Relaxed structures: RuNi2Cu2

Films of RuNi2Cu2 with (11-20) faces were cut to different thicknesses. Each has the bulk's composition, and bare surfaces. Indices refer to the conventional cell of the ordered crystal (R-3m). The in-plane lattice was held at the bulk's, and all atoms relaxed.

RuNi2Cu2 (R-3m), relaxed in PBEsol:
{"group": "R-3m", "cell": {"a": 2.551, "c": 30.546}, "sites": [["Cu", "6c", 0, 0, 0.2999], ["Ni", "6c", 0, 0, 0.0992], ["Ru", "3b", 0, 0, 0.5]]}

The (11-20) surface of RuNi2Cu2 (R-3m), 5.1 Å film, relaxed in PBEsol:
20
Lattice="10.2881 0 0 -0.6328 4.3738 0 0 0 16.8272" pbc="T T F"
Ru 5.144 0 6.604
Cu 0.916 0.881 6.632
Ni 6.934 1.748 6.627
Ni 2.722 2.626 6.627
Cu 8.739 3.493 6.632
Cu 9.064 1.312 7.726
Ru 4.828 2.187 7.686
Cu 0.591 3.062 7.726
Ni 2.999 0.432 7.755
Ni 6.656 3.942 7.755
Ru 5.144 0 9.141
Cu 0.908 0.875 9.102
Ni 6.972 1.755 9.072
Ni 2.683 2.619 9.072
Cu 8.748 3.499 9.102
Ni 3.038 0.439 10.2
Cu 9.055 1.306 10.195
Ru 4.828 2.187 10.223
Cu 0.6 3.068 10.195
Ni 6.617 3.935 10.2

The (11-20) surface of RuNi2Cu2 (R-3m), 6.4 Å film, spin-polarized, relaxed in PBEsol:
25
Lattice="10.2881 0 0 -0.6328 4.3738 0 0 0 18.103" pbc="T T F"
Ru 5.144 0 6.58
Cu 0.916 0.878 6.621
Cu 8.739 3.496 6.621
Ni 6.969 1.749 6.66
Ni 2.687 2.625 6.66
Ru 4.828 2.187 7.674
Ni 3.007 0.423 7.765
Cu 9.081 1.307 7.761
Cu 0.574 3.067 7.761
Ni 6.648 3.95 7.765
Ru 5.144 0 9.051
Cu 0.913 0.879 9.051
Ni 6.969 1.743 9.051
Ni 2.687 2.631 9.051
Cu 8.742 3.494 9.051
Ni 3.007 0.423 10.338
Cu 9.081 1.307 10.342
Cu 0.574 3.067 10.342
Ni 6.648 3.95 10.338
Ru 4.828 2.187 10.429
Ni 6.969 1.749 11.443
Ni 2.687 2.625 11.443
Ru 5.144 0 11.523
Cu 0.916 0.878 11.482
Cu 8.739 3.496 11.482

The (11-20) surface of RuNi2Cu2 (R-3m), 7.7 Å film, relaxed in PBEsol:
30
Lattice="10.2881 0 0 -0.6328 4.3738 0 0 0 19.3787" pbc="T T F"
Ru 5.144 0 6.592
Cu 0.923 0.88 6.645
Ni 6.97 1.724 6.639
Ni 2.685 2.649 6.639
Cu 8.732 3.494 6.645
Ru 4.828 2.187 7.64
Ni 3.006 0.443 7.797
Cu 9.077 1.305 7.772
Cu 0.579 3.069 7.772
Ni 6.649 3.93 7.797
Ni 6.965 1.745 9.045
Ni 2.69 2.629 9.045
Ru 5.144 0 9.095
Cu 0.91 0.88 9.083
Cu 8.745 3.493 9.083
Ni 3.007 0.442 10.334
Cu 9.061 1.307 10.296
Ru 4.828 2.187 10.284
Cu 0.594 3.067 10.296
Ni 6.649 3.932 10.334
Cu 0.895 0.882 11.607
Ni 6.965 1.743 11.582
Ni 2.69 2.63 11.582
Cu 8.76 3.492 11.607
Ru 5.144 0 11.738
Ni 3.001 0.462 12.74
Cu 9.049 1.307 12.734
Cu 0.607 3.067 12.734
Ni 6.654 3.911 12.74
Ru 4.828 2.187 12.786

The (11-20) surface of RuNi2Cu2 (R-3m), 8.9 Å film, relaxed in PBEsol:
35
Lattice="10.2881 0 0 -0.6328 4.3738 0 0 0 20.6544" pbc="T T F"
Ru 5.144 0 6.547
Cu 0.911 0.879 6.646
Cu 8.744 3.494 6.646
Ni 6.971 1.745 6.67
Ni 2.684 2.628 6.67
Ru 4.828 2.187 7.657
Ni 3.007 0.429 7.777
Cu 9.077 1.309 7.784
Cu 0.578 3.065 7.784
Ni 6.648 3.945 7.777
Ru 5.144 0 9.034
Cu 0.916 0.875 9.087
Ni 6.969 1.75 9.081
Ni 2.687 2.623 9.081
Cu 8.739 3.499 9.087
Ni 3.018 0.422 10.327
Cu 9.069 1.312 10.327
Ru 4.828 2.187 10.327
Cu 0.587 3.062 10.327
Ni 6.637 3.952 10.327
Ru 5.144 0 11.621
Cu 0.916 0.875 11.568
Ni 6.969 1.75 11.573
Ni 2.687 2.623 11.573
Cu 8.739 3.499 11.568
Ni 3.007 0.429 12.878
Cu 9.077 1.309 12.87
Cu 0.578 3.065 12.87
Ni 6.648 3.945 12.878
Ru 4.828 2.187 12.997
Cu 0.911 0.879 14.008
Ni 6.971 1.745 13.985
Ni 2.684 2.628 13.985
Cu 8.744 3.494 14.008
Ru 5.144 0 14.107
